Relaxed structures: MgSiN2

The amount of Au in MgSiN2 was varied, by putting it in place of one Si atom in cells of 64, 32 and 16 atoms. In each cell the atoms and the lattice relaxed.

Au substituting for Si in MgSiN2 (Pna21), 6.25% Au, spin-polarized, relaxed in r2SCAN:
64
Lattice="-5.3214 -6.4667 5.0208 5.3189 6.4679 5.0197 -5.3294 6.4744 5.0224" pbc="T T T"
N 0.565 1.027 2.133
N -2.084 2.23 2.159
Si -0.401 2.404 2.645
N -2.914 0.595 4.311
N -0.304 2.609 4.378
N -2.875 -2.276 4.526
N -3.267 4.253 4.63
N 2.069 4.229 4.682
N -0.605 5.472 4.697
Au -4.895 -2.321 5.036
Mg -4.85 0.822 5.033
Mg 0.433 0.821 5.043
Mg -2.252 2.447 5.007
Mg -4.859 -5.713 5.058
Si -2.193 -0.789 5.082
Si -4.96 4.047 5.085
Si 0.358 4.042 5.105
Si -2.318 5.661 5.094
Si 3.033 5.654 5.086
N -2.379 -0.618 6.812
N -5.069 3.847 6.821
N 0.245 3.84 6.848
N -2.468 5.866 6.82
N 2.931 5.866 6.814
N -5.065 -2.571 7.135
N -4.735 1 7.148
N 0.593 0.998 7.114
N -7.381 2.204 7.13
N -2.104 2.214 7.094
N 0.601 7.488 7.128
N -2.072 8.683 7.166
Si -0.406 2.383 7.539
Mg -3.123 4.023 7.546
Mg 2.232 4.011 7.476
Mg -5.777 5.673 7.544
Mg -0.491 5.703 7.454
Mg -3.08 -2.431 7.572
Mg -5.823 -0.746 7.588
Si -3.036 0.801 7.581
Si -5.69 2.419 7.591
Si -3.071 7.296 7.604
Si 2.286 7.271 7.596
Si -0.369 8.886 7.596
N -8.253 0.616 9.326
N -2.927 0.598 9.317
N -0.393 2.402 9.267
N -5.546 2.614 9.326
N -3.018 7.13 9.337
N -0.254 9.092 9.328
N -0.773 5.746 9.51
N -3.255 4.246 9.665
N -5.836 5.503 9.663
N -0.604 11.917 9.656
Mg -4.844 0.795 10.041
Mg -2.199 8.897 10.04
Mg -7.467 2.383 10.067
Mg -2.243 2.431 10.085
Si -4.946 4.049 10.106
Si -2.39 5.711 10.104
N -5.077 3.848 11.84
N -2.438 5.854 11.844
Mg -3.13 4.033 12.554
Mg -5.768 5.677 12.562
Si -3.049 7.288 12.609

Au substituting for Si in MgSiN2 (Pna21), 6.25% Au, spin-polarized, relaxed in PBEsol:
64
Lattice="-5.3232 -6.4824 5.0274 5.3216 6.483 5.0265 -5.3322 6.4904 5.0283" pbc="T T T"
N 0.563 1.024 2.133
N -2.089 2.235 2.156
Si -0.401 2.408 2.642
N -2.914 0.599 4.318
N -0.306 2.613 4.381
N -2.887 -2.283 4.542
N -3.266 4.261 4.633
N 2.074 4.239 4.679
N -0.602 5.488 4.696
Au -4.898 -2.316 5.044
Mg -4.854 0.82 5.042
Mg -2.256 2.454 5.017
Mg -4.864 -5.724 5.065
Si -2.197 -0.791 5.091
Mg 0.428 0.823 5.051
Si -4.961 4.057 5.091
Si 0.36 4.053 5.102
Si -2.318 5.674 5.097
Si 3.035 5.666 5.091
N -2.377 -0.618 6.826
N -5.071 3.858 6.832
N 0.247 3.853 6.85
N -2.467 5.877 6.83
N 2.931 5.874 6.826
N -5.065 -2.58 7.131
N 0.591 1 7.125
N -7.388 2.212 7.138
N -2.107 2.225 7.106
N 0.597 7.502 7.137
N -4.739 1.002 7.157
N -2.076 8.705 7.173
Si -0.404 2.394 7.548
Mg 2.231 4.019 7.496
Mg -0.486 5.714 7.467
Mg -3.078 -2.438 7.576
Mg -5.82 -0.751 7.593
Si -3.036 0.806 7.593
Si -5.694 2.424 7.6
Mg -3.122 4.034 7.559
Mg -5.779 5.686 7.555
Si -3.072 7.312 7.612
Si 2.287 7.288 7.604
Si -0.371 8.906 7.605
N -8.257 0.619 9.339
N -2.924 0.604 9.333
N -0.378 2.422 9.282
N -5.55 2.618 9.34
N -0.254 9.11 9.343
N -3.02 7.149 9.351
N -0.769 5.749 9.524
N -3.255 4.253 9.676
N -5.838 5.516 9.674
N -0.601 11.947 9.668
Mg -4.848 0.797 10.055
Mg -7.476 2.389 10.082
Mg -2.239 2.441 10.097
Si -4.95 4.058 10.12
Si -2.392 5.723 10.117
Mg -2.203 8.92 10.054
N -5.08 3.859 11.858
N -2.439 5.866 11.862
Mg -3.128 4.04 12.571
Mg -5.766 5.691 12.582
Si -3.05 7.306 12.625

Au substituting for Si in MgSiN2 (Pna21), 12.5% Au, spin-polarized, relaxed in r2SCAN:
32
Lattice="-5.3729 0.0056 -5.0564 5.382 -0.0039 -5.066 0.0105 -6.4787 -5.0604" pbc="T T T"
N 0.62 -5.453 -13.006
Si -0.376 -4.086 -12.504
N 2.463 -5.881 -10.851
N -3.05 -5.848 -10.861
N -0.24 -3.884 -10.772
Mg 0.514 -5.699 -10.139
Mg -2.185 -4.105 -10.123
Mg 3.148 -4.049 -10.079
Si 0.39 -2.436 -10.035
N 0.271 -2.641 -8.29
N 0.613 -5.481 -8.054
N -2.1 -4.264 -8.023
N 3.314 -4.294 -7.965
Mg -0.472 -0.788 -7.655
Si -0.388 -4.096 -7.601
Mg 2.266 -2.462 -7.644
Si -3.056 -5.659 -7.523
Si 2.295 -5.683 -7.549
Mg -3.115 -2.443 -7.537
N -0.393 -4.058 -5.867
N 2.466 -2.27 -5.574
N -0.789 -0.749 -5.603
N -3.285 -2.244 -5.394
N 4.862 -0.971 -5.381
Mg 0.469 -5.657 -4.983
Au 0.451 -2.329 -5.029
Si -2.408 -0.768 -5
Si 3.155 -0.789 -4.996
N -2.449 -0.595 -3.26
N 2.933 -0.626 -3.269
N 0.254 -2.586 -2.93
Mg -0.492 -0.742 -2.464

Au substituting for Si in MgSiN2 (Pna21), 12.5% Au, spin-polarized, relaxed in PBEsol:
32
Lattice="-5.3736 0.0072 -5.0604 5.3838 -0.0043 -5.0712 0.0123 -6.4901 -5.0641" pbc="T T T"
N 0.62 -5.467 -13.018
Si -0.375 -4.094 -12.519
N -3.048 -5.855 -10.866
N 2.468 -5.887 -10.857
N -0.24 -3.894 -10.782
Mg 0.517 -5.711 -10.145
Mg -2.188 -4.11 -10.129
Mg 3.154 -4.051 -10.089
Si 0.391 -2.439 -10.051
N 0.274 -2.642 -8.302
N 0.612 -5.492 -8.058
N -2.1 -4.267 -8.027
N 3.312 -4.3 -7.975
Mg -0.465 -0.793 -7.655
Si 2.298 -5.693 -7.555
Si -0.385 -4.099 -7.607
Mg 2.265 -2.469 -7.645
Si -3.054 -5.669 -7.528
Mg -3.115 -2.447 -7.547
N -0.378 -4.048 -5.868
N 2.457 -2.277 -5.574
N -0.783 -0.759 -5.603
N -3.283 -2.249 -5.405
N 4.864 -0.973 -5.393
Mg 0.465 -5.664 -4.987
Au 0.452 -2.321 -5.031
Si -2.409 -0.771 -5.004
Si 3.154 -0.793 -5
N -2.449 -0.6 -3.259
N 2.936 -0.629 -3.268
N 0.253 -2.594 -2.946
Mg -0.489 -0.747 -2.468

Au substituting for Si in MgSiN2 (Pna21), 25% Au, spin-polarized, relaxed in r2SCAN (doubtful: the cells may differ in a second way, such as a distortion that only some of them made, so their differences needn't come from the stated change):
16
Lattice="-0.0061 0.0402 5.0093 5.5865 -0.1662 -0.0057 -0.2011 6.4672 0.0519" pbc="T T T"
Mg 0.515 0.827 0.042
Mg 3.301 2.223 0.032
Si 2.923 5.57 0.127
N 2.783 5.765 1.851
N 0.633 1.061 2.092
N 3.413 2.059 2.134
N 0.17 3.98 2.145
Mg 2.235 3.872 2.519
Mg 4.803 5.624 2.512
Si 2.334 0.72 2.564
Si 5.131 2.232 2.575
N 2.356 0.5 4.299
N 5.184 2.295 4.296
N 4.545 5.65 4.629
N 2.374 4.009 4.664
Au 0.334 4.35 4.907

Au substituting for Si in MgSiN2 (Pna21), 25% Au, spin-polarized, relaxed in PBEsol (doubtful: the cells may differ in a second way, such as a distortion that only some of them made, so their differences needn't come from the stated change):
16
Lattice="-0.0009 0.0452 5.0156 5.5939 -0.1827 0.0001 -0.2209 6.4526 0.0582" pbc="T T T"
Mg 0.509 0.837 0.041
Mg 3.311 2.204 0.041
Si 2.9 5.533 0.142
N 2.771 5.737 1.868
N 0.634 1.061 2.099
N 3.417 2.048 2.146
N 0.17 3.988 2.126
Mg 2.222 3.844 2.537
Mg 4.793 5.595 2.525
Si 2.335 0.708 2.571
Si 5.139 2.227 2.581
N 2.359 0.488 4.312
N 5.201 2.308 4.307
N 4.532 5.608 4.642
N 2.348 3.975 4.686
Au 0.335 4.367 4.913
